Relaxed structures: Hf2MoSi2

Films of Hf2MoSi2 with (100) faces were cut to different thicknesses. Each has the bulk's composition, and bare surfaces. Indices refer to the conventional cell of the ordered crystal (P4/mbm). The in-plane lattice was held at the bulk's, and all atoms relaxed.

The (100) surface of Hf2MoSi2 (P4/mbm), 6.6 Å film, relaxed in r2SCAN (VASP):
10
Lattice="6.651 0 0 0 3.7437 0 0 0 18.6176" pbc="T T F"
Hf 5.335 0 6.675
Si 0.854 1.872 6.68
Mo 3.33 1.872 7.677
Si 5.868 1.872 8.493
Hf 1.241 0 8.739
Hf 4.566 0 9.879
Si 2.542 1.872 10.124
Mo 0.005 1.872 10.941
Hf 2.01 0 11.942
Si 4.179 1.872 11.937

The (100) surface of Hf2MoSi2 (P4/mbm), 6.6 Å film, relaxed in PBEsol (VASP):
10
Lattice="6.619 0 0 0 3.724 0 0 0 18.6176" pbc="T T F"
Hf 5.28 0 6.687
Si 0.86 1.862 6.67
Mo 3.315 1.862 7.69
Si 5.844 1.862 8.496
Hf 1.249 0 8.728
Hf 4.558 0 9.889
Si 2.534 1.862 10.121
Mo 0.005 1.862 10.928
Hf 1.971 0 11.93
Si 4.17 1.862 11.948

The (100) surface of Hf2MoSi2 (P4/mbm), 9.9 Å film, relaxed in r2SCAN (VASP):
15
Lattice="6.651 0 0 0 3.7437 0 0 0 21.9271" pbc="T T F"
Hf 5.264 0 6.646
Si 0.814 1.872 6.654
Mo 3.288 1.872 7.671
Si 5.824 1.872 8.463
Hf 1.187 0 8.722
Hf 4.514 0 9.821
Si 2.484 1.872 10.103
Mo 0 1.872 10.964
Si 4.167 1.872 11.824
Hf 2.137 0 12.106
Hf 5.464 0 13.205
Si 0.827 1.872 13.464
Mo 3.363 1.872 14.256
Hf 1.387 0 15.281
Si 5.837 1.872 15.273

The (100) surface of Hf2MoSi2 (P4/mbm), 9.9 Å film, relaxed in PBEsol (VASP):
15
Lattice="6.619 0 0 0 3.724 0 0 0 21.9271" pbc="T T F"
Hf 5.214 0 6.661
Si 0.818 1.862 6.66
Mo 3.275 1.862 7.691
Si 5.798 1.862 8.477
Hf 1.183 0 8.728
Hf 4.491 0 9.825
Si 2.466 1.862 10.106
Mo 0 1.862 10.964
Si 4.153 1.862 11.822
Hf 2.128 0 12.102
Hf 5.436 0 13.199
Si 0.821 1.862 13.451
Mo 3.344 1.862 14.236
Hf 1.405 0 15.266
Si 5.801 1.862 15.267
